Relaxed structures: ScGeSbTe4

In ScGeSbTe4, every Sc atom was replaced by Ga, In or Bi. Each began in the structure of ScGeSbTe4, and the atoms and the lattice relaxed within its symmetry.

ScGeSbTe4 (I-4m2), unstable to distortion according to a learned potential, relaxed in PBEsol (VASP):
{"group": "I-4m2", "cell": {"a": 5.931, "c": 11.737}, "sites": [["Ge", "2a", 0, 0, 0], ["Sb", "2d", 0, 0.5, 0.75], ["Sc", "2b", 0, 0, 0.5], ["Te", "4e", 0, 0, 0.2554], ["Te", "4f", 0, 0.5, 0.0068]]}

GaGeSbTe4 (I-4m2), unstable to distortion according to a learned potential, relaxed in PBEsol (VASP):
{"group": "I-4m2", "cell": {"a": 5.9, "c": 11.461}, "sites": [["Ga", "2b", 0, 0, 0.5], ["Ge", "2a", 0, 0, 0], ["Sb", "2d", 0, 0.5, 0.75], ["Te", "4e", 0, 0, 0.2534], ["Te", "4f", 0, 0.5, 0.0106]]}

InGeSbTe4 (I-4m2), unstable to distortion according to a learned potential, relaxed in PBEsol (VASP):
{"group": "I-4m2", "cell": {"a": 5.986, "c": 11.762}, "sites": [["Ge", "2a", 0, 0, 0], ["In", "2b", 0, 0, 0.5], ["Sb", "2d", 0, 0.5, 0.75], ["Te", "4e", 0, 0, 0.2469], ["Te", "4f", 0, 0.5, 0.0064]]}

GaGeSbTe4 (I-4m2), held on the lattice of ScGeSbTe4, relaxed in PBEsol (VASP):
{"group": "I-4m2", "cell": {"a": 5.936, "c": 11.702}, "sites": [["Ga", "2b", 0, 0, 0.5], ["Ge", "2a", 0, 0, 0], ["Sb", "2d", 0, 0.5, 0.75], ["Te", "4e", 0, 0, 0.2531], ["Te", "4f", 0, 0.5, 0.0066]]}
